Relaxed structures: YScSi2O7

The amount of N in YScSi2O7 was varied, by putting it in place of one O atom (site 4 of 4) in cells of 33, 22 and 11 atoms. In each cell the atoms and the lattice relaxed.

N substituting for O (site 4 of 4) in YScSi2O7 (C2), 4.76% N, spin-polarized, relaxed in PBEsol (VASP):
33
Lattice="-5.6783 -0.0025 -4.7031 -4.3323 -4.3725 4.5647 -4.3241 4.3585 4.5592" pbc="T T T"
Si -4.599 0 -2.796
O -6.151 0.293 -2.321
Si -7.744 0.001 -2.017
O -3.732 -0.027 -1.402
O -7.93 -1.387 -1.165
O -8.187 1.293 -1.105
Y -6.66 2.576 -0.157
Sc -6.679 -2.743 -0.113
Y -9.998 -1.738 -0.143
Sc -10.01 1.609 -0.13
O -8.541 -3.072 0.846
O -5.444 -1.361 0.939
O -5.162 1.302 0.883
O -8.792 2.969 0.905
O -9.53 -0.024 1.174
O -2.835 -0.022 1.248
Si -5.596 0.019 1.814
O -7.166 0.331 2.189
Si -8.723 0.005 2.592
O -11.501 -0.035 3.147
O -4.82 -0.02 3.251
O -8.866 -1.385 3.456
O -9.15 1.282 3.536
O -5.784 -3.078 3.646
O -5.535 2.98 3.585
Sc -7.645 -2.742 4.53
Y -7.662 2.597 4.523
O -6.196 1.282 5.505
O -6.438 -1.395 5.569
N -10.577 -0.023 5.776
Si -6.612 -0.008 6.427
O -8.194 0.262 6.782
Si -9.743 -0.015 7.266

N substituting for O (site 4 of 4) in YScSi2O7 (C2), 7.14% N, spin-polarized, relaxed in PBEsol (VASP):
22
Lattice="-6.6668 -0.0093 -0.0991 2.3385 -4.382 4.6731 2.3507 4.3788 4.6639" pbc="T T T"
N -2.889 -0.003 1.268
Si -5.602 -0.011 1.813
O -0.499 0.269 2.356
Si -2.073 -0.007 2.766
O -4.75 -0.033 3.212
O -2.229 -1.385 3.636
O 1.142 2.998 3.596
O 0.861 -3.091 3.687
O -2.47 1.288 3.692
Sc -0.991 -2.756 4.61
Y -0.966 2.615 4.559
Y 2.339 -1.758 4.67
Sc 2.355 1.636 4.681
O -2.872 -3.097 5.562
O 0.504 1.305 5.588
O -3.112 2.982 5.615
O 0.246 -1.371 5.653
O 2.815 -0.023 5.979
Si 0.087 0.015 6.52
O -1.482 0.309 6.905
Si 3.624 0.008 7.4
O 0.875 -0.018 7.95

N substituting for O (site 4 of 4) in YScSi2O7 (C2), 14.3% N, spin-polarized, relaxed in PBEsol (VASP):
11
Lattice="-0.9678 -0.0129 4.6408 3.3077 -4.4193 0.0717 3.3356 4.4405 0.0532" pbc="T T T"
Sc 3.334 1.672 0.07
O 1.214 -1.376 1.03
O 1.446 1.309 0.959
N 3.76 0.018 1.397
Si 1.075 0.011 1.893
O 2.823 -4.157 2.421
Si 4.592 0.006 2.892
O 1.934 -0.01 3.291
O 4.452 -1.381 3.763
O 4.214 1.289 3.851
Y 2.358 -1.766 4.653
